Relaxed structures: Ag

A uniaxial stress strained pure Ag along [11-20]. Positive strain is tensile. The atoms and the rest of the lattice relaxed, so that the only stress is the imposed one.

Ag (P63/mmc), relaxed in OFR2 (VASP):
{"group": "P6_3/mmc", "cell": {"a": 2.861, "c": 9.475}, "sites": [["Ag", "2a", 0, 0, 0], ["Ag", "2c", "1/3", "2/3", 0.25]]}

Ag (P63/mmc), relaxed in SCAN (VASP):
{"group": "P6_3/mmc", "cell": {"a": 2.873, "c": 9.525}, "sites": [["Ag", "2a", 0, 0, 0], ["Ag", "2c", "1/3", "2/3", 0.25]]}

Ag (P63/mmc), -2% uniaxial strain along [11-20], relaxed in r2SCAN (VASP):
{"group": "Cmcm", "cell": {"a": 2.833, "b": 5.063, "c": 9.598}, "sites": [["Ag", "4a", 0, 0, 0], ["Ag", "4c", 0, 0.3267, 0.25]]}

Ag (P63/mmc), -2% uniaxial strain along [11-20], relaxed in PBEsol (VASP):
{"group": "Cmcm", "cell": {"a": 2.796, "b": 4.993, "c": 9.47}, "sites": [["Ag", "4a", 0, 0, 0], ["Ag", "4c", 0, 0.3259, 0.25]]}

Ag (P63/mmc), -2% uniaxial strain along [11-20], relaxed in OFR2 (VASP):
{"group": "Cmcm", "cell": {"a": 2.804, "b": 5.009, "c": 9.503}, "sites": [["Ag", "4a", 0, 0, 0], ["Ag", "4c", 0, 0.326, 0.25]]}

Ag (P63/mmc), -2% uniaxial strain along [11-20], relaxed in LDA (SIESTA):
{"group": "Cmcm", "cell": {"a": 2.766, "b": 4.944, "c": 9.348}, "sites": [["Ag", "4a", 0, 0, 0], ["Ag", "4c", 0, 0.3227, 0.25]]}

Ag (P63/mmc), -1% uniaxial strain along [11-20], relaxed in r2SCAN (VASP):
{"group": "Cmcm", "cell": {"a": 2.862, "b": 5.041, "c": 9.582}, "sites": [["Ag", "4a", 0, 0, 0], ["Ag", "4c", 0, 0.3298, 0.25]]}

Ag (P63/mmc), -1% uniaxial strain along [11-20], relaxed in PBEsol (VASP):
{"group": "Cmcm", "cell": {"a": 2.824, "b": 4.969, "c": 9.457}, "sites": [["Ag", "4a", 0, 0, 0], ["Ag", "4c", 0, 0.3293, 0.25]]}

Ag (P63/mmc), -1% uniaxial strain along [11-20], relaxed in OFR2 (VASP):
{"group": "Cmcm", "cell": {"a": 2.832, "b": 4.986, "c": 9.487}, "sites": [["Ag", "4a", 0, 0, 0], ["Ag", "4c", 0, 0.3292, 0.25]]}

Ag (P63/mmc), -1% uniaxial strain along [11-20], relaxed in LDA (SIESTA):
{"group": "Cmcm", "cell": {"a": 2.794, "b": 4.918, "c": 9.334}, "sites": [["Ag", "4a", 0, 0, 0], ["Ag", "4c", 0, 0.3279, 0.25]]}

Ag (P63/mmc), +1% uniaxial strain along [11-20], relaxed in r2SCAN (VASP) (doubtful):
{"group": "Cmcm", "cell": {"a": 2.92, "b": 4.972, "c": 9.559}, "sites": [["Ag", "4a", 0, 0, 0], ["Ag", "4c", 0, 0.3371, 0.75]]}

Ag (P63/mmc), +1% uniaxial strain along [11-20], relaxed in PBEsol (VASP):
{"group": "Cmcm", "cell": {"a": 2.881, "b": 4.909, "c": 9.426}, "sites": [["Ag", "4a", 0, 0, 0], ["Ag", "4c", 0, 0.3375, 0.75]]}

Ag (P63/mmc), +1% uniaxial strain along [11-20], relaxed in OFR2 (VASP):
{"group": "Cmcm", "cell": {"a": 2.889, "b": 4.922, "c": 9.459}, "sites": [["Ag", "4a", 0, 0, 0], ["Ag", "4c", 0, 0.3372, 0.75]]}

Ag (P63/mmc), +1% uniaxial strain along [11-20], relaxed in LDA (SIESTA):
{"group": "Cmcm", "cell": {"a": 2.85, "b": 4.861, "c": 9.303}, "sites": [["Ag", "4a", 0, 0, 0], ["Ag", "4c", 0, 0.3389, 0.75]]}

Ag (P63/mmc), +2% uniaxial strain along [11-20], relaxed in r2SCAN (VASP):
{"group": "Cmcm", "cell": {"a": 2.949, "b": 4.947, "c": 9.538}, "sites": [["Ag", "4a", 0, 0, 0], ["Ag", "4c", 0, 0.3406, 0.75]]}

Ag (P63/mmc), +2% uniaxial strain along [11-20], relaxed in PBEsol (VASP):
{"group": "Cmcm", "cell": {"a": 2.91, "b": 4.886, "c": 9.404}, "sites": [["Ag", "4a", 0, 0, 0], ["Ag", "4c", 0, 0.3407, 0.75]]}

Ag (P63/mmc), +2% uniaxial strain along [11-20], relaxed in OFR2 (VASP):
{"group": "Cmcm", "cell": {"a": 2.918, "b": 4.898, "c": 9.436}, "sites": [["Ag", "4a", 0, 0, 0], ["Ag", "4c", 0, 0.3404, 0.75]]}

Ag (P63/mmc), +2% uniaxial strain along [11-20], relaxed in SCAN (VASP):
{"group": "Cmcm", "cell": {"a": 2.93, "b": 4.915, "c": 9.465}, "sites": [["Ag", "4a", 0, 0, 0], ["Ag", "4c", 0, 0.342, 0.75]]}

Ag (P63/mmc), +2% uniaxial strain along [11-20], relaxed in LDA (SIESTA):
{"group": "Cmcm", "cell": {"a": 2.879, "b": 4.834, "c": 9.282}, "sites": [["Ag", "4a", 0, 0, 0], ["Ag", "4c", 0, 0.3443, 0.75]]}

Ag (P63/mmc), +2% uniaxial strain along [11-20], other dimensions held, relaxed in r2SCAN (VASP):
{"group": "Cmcm", "cell": {"a": 2.949, "b": 5.007, "c": 9.572}, "sites": [["Ag", "4a", 0, 0, 0], ["Ag", "4c", 0, 0.3377, 0.75]]}

Ag (P63/mmc), +2% uniaxial strain along [11-20], other dimensions held, relaxed in PBEsol (VASP):
{"group": "Cmcm", "cell": {"a": 2.91, "b": 4.941, "c": 9.442}, "sites": [["Ag", "4a", 0, 0, 0], ["Ag", "4c", 0, 0.3379, 0.75]]}

Ag (P63/mmc), +2% uniaxial strain along [11-20], other dimensions held, relaxed in OFR2 (VASP):
{"group": "Cmcm", "cell": {"a": 2.918, "b": 4.955, "c": 9.475}, "sites": [["Ag", "4a", 0, 0, 0], ["Ag", "4c", 0, 0.3375, 0.75]]}

Ag (P63/mmc), +2% uniaxial strain along [11-20], other dimensions held, relaxed in LDA (SIESTA):
{"group": "Cmcm", "cell": {"a": 2.879, "b": 4.888, "c": 9.321}, "sites": [["Ag", "4a", 0, 0, 0], ["Ag", "4c", 0, 0.3404, 0.75]]}
